Relaxed structures: In6P3As2Sb

Shear strain was applied to In6P3As2Sb between [100] and [001]. The strain is the decrease of the right angle between them, in hundredths of a radian. Only the atoms relaxed in the strained cells.

In6P3As2Sb (P-4m2), +1.5% shear strain between [100] and [001], relaxed in PBEsol (VASP):
{"group": "Pm", "cell": {"a": 4.284, "b": 4.284, "c": 18.158, "beta": 90.86}, "sites": [["As", "1b", 0.4971, 0.5, 0.3375], ["As", "1b", 0.4986, 0.5, 0.6625], ["In", "1a", 0.5014, 0, 0.2536], ["In", "1a", 0.5029, 0, 0.5785], ["In", "1a", 0.5056, 0, 0.9037], ["In", "1b", 0.0007, 0.5, 0.4216], ["In", "1b", 0.0022, 0.5, 0.7464], ["In", "1b", 0.9983, 0.5, 0.0963], ["P", "1a", 0.0017, 0, 0.8251], ["P", "1a", 0.9979, 0, 0.1749], ["P", "1a", 0.9993, 0, 0.5], ["Sb", "1b", 0.4945, 0.5, 0.9999]]}

In6P3As2Sb (P-4m2), +3% shear strain between [100] and [001], relaxed in PBEsol (VASP):
{"group": "Pm", "cell": {"a": 4.284, "b": 4.284, "c": 18.16, "beta": 91.72}, "sites": [["As", "1b", 0.4941, 0.5, 0.3374], ["As", "1b", 0.4973, 0.5, 0.6625], ["In", "1a", 0.5028, 0, 0.2536], ["In", "1a", 0.5057, 0, 0.5785], ["In", "1a", 0.5115, 0, 0.9039], ["In", "1b", 0.0013, 0.5, 0.4216], ["In", "1b", 0.0045, 0.5, 0.7465], ["In", "1b", 0.9963, 0.5, 0.0963], ["P", "1a", 0.0037, 0, 0.8252], ["P", "1a", 0.9956, 0, 0.1748], ["P", "1a", 0.9985, 0, 0.5], ["Sb", "1b", 0.4888, 0.5, 0.9998]]}

In6P3As2Sb (P-4m2), +4.5% shear strain between [100] and [001], relaxed in PBEsol (VASP):
{"group": "Pm", "cell": {"a": 4.285, "b": 4.284, "c": 18.162, "beta": 92.58}, "sites": [["As", "1b", 0.4911, 0.5, 0.3374], ["As", "1b", 0.4959, 0.5, 0.6624], ["In", "1a", 0.5044, 0, 0.2536], ["In", "1a", 0.5087, 0, 0.5786], ["In", "1a", 0.5178, 0, 0.904], ["In", "1b", 0.0018, 0.5, 0.4216], ["In", "1b", 0.0066, 0.5, 0.7465], ["In", "1b", 0.9939, 0.5, 0.0963], ["P", "1a", 0.0058, 0, 0.8252], ["P", "1a", 0.9936, 0, 0.1748], ["P", "1a", 0.9979, 0, 0.5], ["Sb", "1b", 0.4826, 0.5, 0.9996]]}
